Relaxed structures: GeSi2C2

In GeSi2C2, every Si atom was replaced by Sn or Pb. Each began in the structure of GeSi2C2, and the atoms and the lattice relaxed within its symmetry.

GeSi2C2 (R3m), unstable to distortion according to a learned potential, relaxed in r2SCAN+rVV10 (VASP):
{"group": "R3m", "cell": {"a": 2.887, "c": 52.35}, "sites": [["C", "3a", 0, 0, 0.2501], ["C", "3a", 0, 0, 0.2791], ["C", "3a", 0, 0, 0.8778], ["C", "3a", 0, 0, 0.906], ["Ge", "3a", 0, 0, 0.4782], ["Ge", "3a", 0, 0, 0.5265], ["Si", "3a", 0, 0, 0.0435], ["Si", "3a", 0, 0, 0.0902], ["Si", "3a", 0, 0, 0.6266], ["Si", "3a", 0, 0, 0.6719]]}

GeSi2C2 (R3m), unstable to distortion according to a learned potential, relaxed in LDA (SIESTA):
{"group": "R3m", "cell": {"a": 2.865, "c": 51.965}, "sites": [["C", "3a", 0, 0, 0.0942], ["C", "3a", 0, 0, 0.1228], ["C", "3a", 0, 0, 0.7211], ["C", "3a", 0, 0, 0.7503], ["Ge", "3a", 0, 0, 0.4742], ["Ge", "3a", 0, 0, 0.5231], ["Si", "3a", 0, 0, 0.3276], ["Si", "3a", 0, 0, 0.3731], ["Si", "3a", 0, 0, 0.9082], ["Si", "3a", 0, 0, 0.9554]]}

GeSn2C2 (R3m), unstable to distortion according to a learned potential, relaxed in rev-vdW-DF2 (VASP):
{"group": "R3m", "cell": {"a": 3.166, "c": 60.071}, "sites": [["C", "3a", 0, 0, 0.1005], ["C", "3a", 0, 0, 0.1247], ["C", "3a", 0, 0, 0.7329], ["C", "3a", 0, 0, 0.7565], ["Ge", "3a", 0, 0, 0.4717], ["Ge", "3a", 0, 0, 0.5141], ["Sn", "3a", 0, 0, 0.3301], ["Sn", "3a", 0, 0, 0.3804], ["Sn", "3a", 0, 0, 0.8939], ["Sn", "3a", 0, 0, 0.9453]]}

GeSn2C2 (R3m), unstable to distortion according to a learned potential, relaxed in r2SCAN+rVV10 (VASP):
{"group": "R3m", "cell": {"a": 3.161, "c": 58.869}, "sites": [["C", "3a", 0, 0, 0.1006], ["C", "3a", 0, 0, 0.1254], ["C", "3a", 0, 0, 0.7324], ["C", "3a", 0, 0, 0.7565], ["Ge", "3a", 0, 0, 0.4724], ["Ge", "3a", 0, 0, 0.5151], ["Sn", "3a", 0, 0, 0.3286], ["Sn", "3a", 0, 0, 0.3797], ["Sn", "3a", 0, 0, 0.8935], ["Sn", "3a", 0, 0, 0.9456]]}

GeSn2C2 (R3m), unstable to distortion according to a learned potential, relaxed in LDA (SIESTA):
{"group": "R3m", "cell": {"a": 3.127, "c": 59.043}, "sites": [["C", "3a", 0, 0, 0.1003], ["C", "3a", 0, 0, 0.1254], ["C", "3a", 0, 0, 0.7323], ["C", "3a", 0, 0, 0.7568], ["Ge", "3a", 0, 0, 0.4721], ["Ge", "3a", 0, 0, 0.5148], ["Sn", "3a", 0, 0, 0.3301], ["Sn", "3a", 0, 0, 0.38], ["Sn", "3a", 0, 0, 0.8933], ["Sn", "3a", 0, 0, 0.9448]]}

GePb2C2 (R3m), unstable to distortion according to a learned potential, relaxed in rev-vdW-DF2 (VASP):
{"group": "R3m", "cell": {"a": 3.239, "c": 63.099}, "sites": [["C", "3a", 0, 0, 0.2416], ["C", "3a", 0, 0, 0.2633], ["C", "3a", 0, 0, 0.8747], ["C", "3a", 0, 0, 0.8975], ["Ge", "3a", 0, 0, 0.4878], ["Ge", "3a", 0, 0, 0.5284], ["Pb", "3a", 0, 0, 0.0556], ["Pb", "3a", 0, 0, 0.1089], ["Pb", "3a", 0, 0, 0.6188], ["Pb", "3a", 0, 0, 0.6734]]}

GePb2C2 (R3m), unstable to distortion according to a learned potential, relaxed in r2SCAN+rVV10 (VASP):
{"group": "R3m", "cell": {"a": 3.226, "c": 62.521}, "sites": [["C", "3a", 0, 0, 0.1028], ["C", "3a", 0, 0, 0.1258], ["C", "3a", 0, 0, 0.7367], ["C", "3a", 0, 0, 0.7586], ["Ge", "3a", 0, 0, 0.472], ["Ge", "3a", 0, 0, 0.5124], ["Pb", "3a", 0, 0, 0.3262], ["Pb", "3a", 0, 0, 0.381], ["Pb", "3a", 0, 0, 0.8907], ["Pb", "3a", 0, 0, 0.9439]]}

GePb2C2 (R3m), unstable to distortion according to a learned potential, relaxed in LDA (SIESTA):
{"group": "R3m", "cell": {"a": 3.189, "c": 61.926}, "sites": [["C", "3a", 0, 0, 0.1021], ["C", "3a", 0, 0, 0.1258], ["C", "3a", 0, 0, 0.736], ["C", "3a", 0, 0, 0.7587], ["Ge", "3a", 0, 0, 0.4719], ["Ge", "3a", 0, 0, 0.5127], ["Pb", "3a", 0, 0, 0.3273], ["Pb", "3a", 0, 0, 0.3805], ["Pb", "3a", 0, 0, 0.891], ["Pb", "3a", 0, 0, 0.9441]]}
